Relaxed structures: PdNi3

Films of PdNi3 with (100) faces were cut to different thicknesses. Each has the bulk's composition, and bare surfaces. Indices refer to the conventional cell of the ordered crystal (Pmmn). On the hexagonal axes of the simpler crystal in which Ni and Pd aren't told apart, (100) is of the type {0001}. The in-plane lattice was held at the bulk's, and all atoms relaxed.

PdNi3 (Pmmn), spin-polarized, relaxed in PBEsol (VASP):
{"group": "Pmmn", "origin": 2, "cell": {"a": 4.143, "b": 5.057, "c": 4.406}, "sites": [["Ni", "2a", 0.25, 0.25, 0.1825], ["Ni", "4e", 0.25, 0.0011, 0.6601], ["Pd", "2b", 0.25, 0.75, 0.1585]]}

The (100) surface of PdNi3 (Pmmn), 4.1 Å film, spin-polarized, relaxed in PBEsol (VASP):
8
Lattice="5.057 0 0 0 4.4057 0 0 0 15.0712" pbc="T T F"
Pd 0 0.731 6.38
Ni 2.529 0.735 6.593
Ni 1.3 2.924 6.58
Ni 3.757 2.924 6.58
Ni 1.229 1.481 8.491
Ni 3.828 1.481 8.491
Ni 0 3.67 8.478
Pd 2.529 3.675 8.692

The (100) surface of PdNi3 (Pmmn), 6.2 Å film, spin-polarized, relaxed in PBEsol (VASP):
12
Lattice="5.057 0 0 0 4.4057 0 0 0 17.1424" pbc="T T F"
Pd 0 0.706 6.449
Ni 2.529 0.788 6.564
Ni 1.276 2.91 6.551
Ni 3.781 2.91 6.551
Ni 1.237 1.489 8.571
Ni 3.82 1.489 8.571
Ni 0 3.645 8.571
Pd 2.529 3.691 8.571
Ni 2.529 0.788 10.579
Ni 1.276 2.91 10.591
Ni 3.781 2.91 10.591
Pd 0 0.706 10.693

The (100) surface of PdNi3 (Pmmn), 8.3 Å film, spin-polarized, relaxed in PBEsol (VASP):
16
Lattice="5.057 0 0 0 4.4057 0 0 0 19.2136" pbc="T T F"
Pd 0 0.715 6.444
Ni 2.529 0.773 6.56
Ni 1.285 2.917 6.551
Ni 3.772 2.917 6.551
Ni 0 3.618 8.549
Ni 1.252 1.499 8.558
Ni 3.805 1.499 8.558
Pd 2.529 3.706 8.606
Pd 0 0.7 10.608
Ni 2.529 0.788 10.664
Ni 1.276 2.907 10.656
Ni 3.781 2.907 10.656
Ni 1.243 1.488 12.662
Ni 3.814 1.488 12.662
Ni 0 3.632 12.654
Pd 2.529 3.69 12.77
